Relaxed structures: Si3N4

In Si3N4, one Si atom in 12 (site 2 of 2) was replaced by B, Ga or Ce. All runs used one cell of 28 atoms, in which the atoms and the lattice relaxed.

B substituting for Si (site 2 of 2) in Si3N4 (P31c), 1 in 12, spin-polarized, relaxed in LDA (VASP):
28
Lattice="-0.0136 -0.0032 5.5283 7.6681 0.0103 -0.0187 -3.8251 6.6637 0.0056" pbc="T T T"
N 0.003 4.471 0.726
Si -1.54 3.753 1.045
Si 1.318 3.42 1.069
Si 0.257 6.161 1.054
N -1.181 2.052 1.192
N 2.602 4.562 1.308
N -1.401 6.653 1.301
N 1.104 2.603 2.585
N -2.105 4.322 2.597
N 1.016 6.377 2.598
Si -0.355 1.666 2.696
Si 2.513 5.553 2.706
Si -2.165 6.048 2.72
N -3.808 6.627 2.722
N 3.822 2.237 3.513
Si 2.259 2.872 3.835
Si 4.092 0.576 3.878
Si 5.189 3.225 3.854
N 2.441 0.026 4.092
N 6.408 2.01 4.113
N 2.599 4.549 4.071
N 1.66 2.305 5.349
N 4.963 4.119 5.329
N 4.944 0.367 5.373
B 6.338 1.118 5.436
N 7.557 0.091 5.451
Si 1.556 0.596 5.47
Si 3.488 5.025 5.461

Ce substituting for Si (site 2 of 2) in Si3N4 (P31c), 1 in 12, relaxed in LDA (VASP):
28
Lattice="0.0353 0.0675 5.6347 7.9878 -0.0121 0.0488 -4.0044 6.8501 0.0562" pbc="T T T"
Ce 6.574 0.893 0.389
N -0.031 4.505 0.926
Si 1.396 3.528 1.142
Si 0.105 6.188 1.116
Si -1.661 3.985 1.251
N 2.657 4.786 1.313
N -1.495 6.779 1.343
N -1.281 2.428 1.746
N 1.071 6.605 2.571
N 7.911 0.135 2.689
N 1.306 2.712 2.697
N -2.355 4.638 2.734
Si 2.626 5.744 2.804
Si -2.418 6.364 2.759
Si -0.233 1.918 2.964
N 4.091 2.348 3.65
Si 4.185 0.617 3.793
N 2.499 0.238 3.96
Si 2.487 2.977 3.951
Si 5.48 3.368 4.019
N 2.841 4.691 4.166
N -1.148 2.385 4.299
N 4.759 0.141 5.308
Si 1.813 0.634 5.5
N 1.804 2.418 5.502
N -3.665 6.665 5.464
N 5.208 4.054 5.619
Si 3.805 5.053 5.604
